Magnetic moments of Eu4Sn2Si3Ge (Amm2)

The starting structure is that of Ce2SnSi2 (Amm2), with Ce replaced by Eu, and the Si on one of its sites replaced by Ge.

VASP relaxed the atoms and the lattice in PBE+U, with PBE PAW potentials (Si, Ge_d, Sn_d, Eu), a 520 eV cutoff, Gaussian smearing of 0.1 eV, U = 6 eV on Eu f and 4×4×3 k-points along the computed cell's own vectors. The spins are collinear and spin–orbit coupling is left out, so no moment has an orbital part. An atom's moment is the part within a sphere round it, so the atoms' moments needn't add up to the cell's. In a test, a search of spin orders like the one below ended with antiparallel spins for three in four known antiferromagnets, and with parallel ones for seven in eight ferromagnets.

Computing times, on virtual CPUs of a shared server
Method | k-points | Work | Runs | Total CPU time
PBE+U (VASP) | 4×4×3 | 1 cell of 20 atoms, relaxed | 11 | 78 h
A total includes any relaxation, mostly from another method's geometry, and further runs for band edges, spin states, other properties or references, whose cells and meshes can differ.

The PBE+U formation energy is against the pure elements, each relaxed by the same method, and has no fitted corrections. In a test on known compounds, such values lay typically 0.05 eV per atom from measured enthalpies, and over 0.18 in one case of ten. It doesn't show whether the crystal is stable against other compounds.

The crystal is orthorhombic (Amm2). Its 20-atom cell in fractional coordinates:
a, b, c = 7.457, 7.457, 9.363 Å; α, β, γ = 90°, 90°, 89.93°
Si 0.8866 0.1112 0
Si 0.1112 0.8866 0
Si 0.6165 0.6165 0
Si 0.8866 0.1112 0.5
Si 0.1112 0.8866 0.5
Si 0.6165 0.6165 0.5
Ge 0.3855 0.3855 0
Ge 0.3855 0.3855 0.5
Sn 0.5036 0.9938 0
Sn 0.9938 0.5036 0
Sn 0.5036 0.9938 0.5
Sn 0.9938 0.5036 0.5
Eu 0.3209 0.6805 0.25
Eu 0.6805 0.3209 0.25
Eu 0.1777 0.1777 0.25
Eu 0.8223 0.8223 0.25
Eu 0.3209 0.6805 0.75
Eu 0.6805 0.3209 0.75
Eu 0.1777 0.1777 0.75
Eu 0.8223 0.8223 0.75

Spin moments in μB, in the same order of atoms:
PBE+U: 0.00 0.00 0.00 0.00 0.00 0.00 0.00 0.00 0.00 0.00 0.00 0.00 6.73 6.73 6.73 6.72 −6.73 −6.73 −6.73 −6.72

Net spin moment of the 20-atom cell: PBE+U gives 0.00 μB
Formation energy: PBE+U gives −0.494 eV/atom
Volume: PBE+U gives 26.03 Å³ per atom

In PBE+U the state given has antiparallel spins that cancel, and no gap or one of under 0.1 eV. Its spins started with sizes of 7 μB on Eu. The cell was doubled to hold this order. The crystal was first relaxed from a start with parallel spins, and two other patterns of signs were then tried at that geometry. The lower lay 10 meV per atom of Eu below the first state, so it was relaxed in its turn and is the one given. The first had parallel spins, with a net moment of 56.43 μB for this cell. So small a difference leaves the true order open. The relaxation kept the symmetry of the atoms and their starting spins. Any distortions of under 0.02 Å were then averaged out.